SrFe2Ga5 (Immm)

SrFe2Ga5 was built from SrCo2Ga5 (Immm) by replacing Co by Fe.

Structure relaxed by PBEsol in a DFT program. Relaxed separately: the hybrid HSE12s, the machine-learned potential PET-OMat-S and r2SCAN.

Computing times, on virtual CPUs of a shared AMD EPYC server
Method | k-points | One run
PBEsol | 10×10×10 | 96 s on 2 CPUs
r2SCAN | 10×10×10 | 96 s on 2 CPUs
HSE12s | 8×8×8 | 1.7 min on 16 CPUs
PET-OMat-S | n/a | under 1 s on 1 CPU
One run is the wall time to compute the 8-atom cell from scratch, at fixed geometry with those k-points, plus any analysis of its bands, orbitals and charges, which differs between methods.

HSE12s tends to make a metal's bands too wide and its moments too large, so a GGA is often nearer to measurement. HSE12s is a refit of the screened hybrid HSE06, with more exact exchange of half the range. The density of states is a broadened average over interpolated bands, and can be 20% or more from the value at the Fermi level itself. Bulk SrFe2Ga5 was computed with parallel spins. At its relaxed geometry under PBEsol, the lower of two antiparallel starts ends about 25 meV per magnetic atom higher, and no other order was tried.

The crystal is orthorhombic (Immm). Its primitive cell in extended XYZ format, in Å:
8
Lattice="-1.981 3.4617 5.0306 1.981 -3.4617 5.0306 1.981 3.4617 -5.0306" pbc="T T T"
Fe 1.981 0 2.742
Fe 0 3.462 2.289
Ga 0 3.462 0
Ga 0 1.335 3.391
Ga 1.981 2.127 1.64
Ga 1.981 2.127 -1.64
Ga 0 1.335 6.671
Sr 0 0 0

Property | Method and value
Formation energy (eV/atom) | PBEsol gives −0.221, PET-OMat-S gives −0.190
Spin moment per atom (μB) | PBEsol gives 0.27, HSE12s gives 0.72, r2SCAN gives 0.56
Volume per atom (Å³) | PBEsol gives 17.25, PET-OMat-S gives 18.19
Bulk modulus (GPa) | PBEsol gives 70, PET-OMat-S gives 52
Density of states at E_F (states/eV per atom) | PBEsol gives 0.74, HSE12s gives 0.30, r2SCAN gives 0.52
Shear modulus (GPa) | PBEsol gives 36, PET-OMat-S gives 31
Debye temperature from elasticity (K) | PBEsol gives 298, PET-OMat-S gives 280

It has no band gap in PBEsol, and the states at the Fermi level are mainly Fe d. It has none in HSE12s either.

At 0 K, PBEsol finds no imaginary vibration at the zone centre, though r2SCAN finds a vibration that is very soft or unstable.